Crystal record: Cu2FeO3 (Pc)

The starting structure is that of Ag2BiO3 (Pnna), with Bi replaced by Fe, and Ag replaced by Cu.

Method
VASP relaxed the atoms and the lattice in PBE+U, with PBE PAW potentials (O, Fe_pv, Cu), a 520 eV cutoff, Gaussian smearing of 0.05 eV, U = 5.3 eV on Fe d and 4×4×3 k-points along the computed cell's own vectors. r2SCAN was run once at that geometry, with no U, from the same starting spins. The spins are collinear and spin–orbit coupling is left out, so no moment has an orbital part. An atom's moment is the part within a sphere round it, so the atoms' moments needn't add up to the cell's. In a test, such moments on V to Ni lay typically 0.2 to 0.4 μB from measured ordered moments. In a test, a search of spin orders like the one below ended with antiparallel spins for three in four known antiferromagnets, and with parallel ones for seven in eight ferromagnets.

Computing times, on virtual CPUs of a shared server
Method | k-points | Work | Runs | Total CPU time
PBE+U (VASP) | 4×4×3 | 1 cell of 24 atoms, relaxed | 29 | 30 h
r2SCAN (VASP) | 4×4×3 | 1 cell of 24 atoms, fixed geometry | 1 | 3.2 h
A total includes any relaxation, mostly from another method's geometry, and further runs for band edges, spin states, other properties or references, whose cells and meshes can differ.

The relaxed crystal lies within 0.1 Å of the higher symmetry P21/c. In a test of crystals so near a higher symmetry, about one in twenty had stopped over 1 meV per atom short of its minimum. In a metal, r2SCAN tends to overstate moments. The PBE+U formation energy is against the pure elements, each relaxed by the same method but with no U on Fe. It includes the fitted corrections of Wang et al. (2021) that the Materials Project uses: −0.687 eV for each O and −2.256 eV for each Fe. In a test on known compounds, such values lay typically 0.05 eV per atom from measured enthalpies, and over 0.18 in one case of ten. It doesn't show whether the crystal is stable against other compounds.

Structure
The crystal is monoclinic, Pc (No. 7), with a = 5.516 Å, b = 5.546 Å, c = 9.811 Å, β = 119.7°. These and the sites are of the conventional cell, and the computed one has 24 atoms.

Element | Site | Position | Spin moment in PBE+U (μB) | Spin moment in r2SCAN (μB)
O | 2a | 0.8620, 0.0667, 0.4130 | 0.06 | 0.03
O | 2a | 0.5131, 0.4421, 0.4353 | 0.06 | −0.07
O | 2a | 0.4870, 0.0591, 0.5661 | −0.05 | 0.07
O | 2a | 0.0915, 0.0754, 0.2069 | 0.08 | 0.04
O | 2a | 0.1361, 0.5663, 0.0879 | 0.11 | −0.04
O | 2a | 0.9083, 0.5783, 0.2936 | 0.10 | −0.03
Fe | 2a | 0.8494, 0.2289, 0.6042 | −4.23 | 4.00
Fe | 2a | 0.1509, 0.2723, 0.3968 | 4.25 | −4.01
Cu | 2a | 0.4771, 0.0281, 0.2656 | −0.15 | 0.26
Cu | 2a | 0.0030, 0.2506, 0.0002 | 0.48 | 0.01
Cu | 2a | 0.5223, 0.5262, 0.2351 | 0.23 | −0.26
Cu | 2a | 0.5008, 0.2490, 0.0004 | 0.02 | 0.00

Results
Net spin moment of the 24-atom cell: PBE+U gives 2.00 μB, r2SCAN gives 0.00 μB
Formation energy: PBE+U gives −1.116 eV/atom
Volume: PBE+U gives 10.86 Å³ per atom

In PBE+U the state given has antiparallel spins that don't cancel, and no gap or one of under 0.1 eV. Its spins started with sizes of 5 μB on Fe. The crystal was first relaxed from a start with parallel spins, and two other patterns of signs were then tried at that geometry. The lower lay 84 meV per atom of Fe below the first state, so it was relaxed in its turn and was taken further. The first had parallel spins, with a net moment of 22.56 μB for this cell. An order that wasn't tried may lie lower. While the symmetry was kept, the lowest of these states had partly filled d levels and no gap. So it was relaxed again with no symmetry, which lets the d orbitals fill otherwise. That lowered it by 36 meV per atom, and gave the structure and values here. The orders weren't compared again. Any distortions of under 0.02 Å were then averaged out. The crystal started in the space group Pnna and ended in Pc. That change may belong to this one state at 0 K, and need not be seen in a sample. r2SCAN reached another spin state than PBE+U did.